Relaxed structures: YGe2NbO8

In YGe2NbO8, one Ge atom in 4 (site 1 of 2) was replaced by Si, Ga or In. All runs used one cell of 24 atoms, in which the atoms and the lattice relaxed.

Si substituting for Ge (site 1 of 2) in YGe2NbO8 (I-4), 1 in 4, relaxed in PBEsol:
24
Lattice="-2.4163 -2.4164 5.3216 2.4163 2.4164 5.3216 -4.8336 4.8338 0" pbc="T T T"
Si 0 0 0
Nb -2.417 2.417 0.006
O -1.306 1.667 1.722
O -3.527 3.167 1.722
Ge -4.824 2.41 2.661
Ge -0.01 2.424 2.661
O -4.065 1.116 3.618
O 0.743 1.126 3.601
O -5.576 3.708 3.601
O -0.768 3.718 3.618
O -1.523 1.096 4.532
O -3.311 3.738 4.532
Nb 0 0 5.316
Ge -2.417 2.417 5.32
O -3.733 1.525 6.114
O 1.19 1.549 6.073
O -6.023 3.285 6.073
O -1.101 3.309 6.114
O -1.131 0.76 7.025
O -3.703 4.073 7.025
Y -4.851 2.438 7.982
Y 0.017 2.396 7.982
O -0.866 1.224 9.89
O -3.967 3.61 9.89

In substituting for Ge (site 1 of 2) in YGe2NbO8 (I-4), 1 in 4, spin-polarized, relaxed in PBEsol:
24
Lattice="-2.3617 -2.5368 5.4716 2.3617 2.5368 5.4716 -4.8088 5.1592 0" pbc="T T T"
Nb -2.404 2.58 0.207
O -1.198 1.589 1.732
O -3.61 3.57 1.732
Ge -0.043 2.427 2.766
Ge -4.766 2.732 2.766
O -3.574 1.758 3.666
O -1.235 3.401 3.666
O 0.97 1.366 3.761
O -5.779 3.793 3.761
O -1.418 1.006 4.75
O -3.391 4.153 4.75
Ge -2.404 2.58 5.052
Nb 0 0 5.643
O -3.617 1.652 6.238
O -1.192 3.507 6.238
O 0.972 1.502 6.383
O -5.781 3.657 6.383
O -1.231 0.85 7.36
O -3.578 4.31 7.36
Y -4.715 2.604 8.179
Y -0.094 2.555 8.179
O -1.209 1.679 10.04
O -3.6 3.48 10.04
In 0 0 10.668
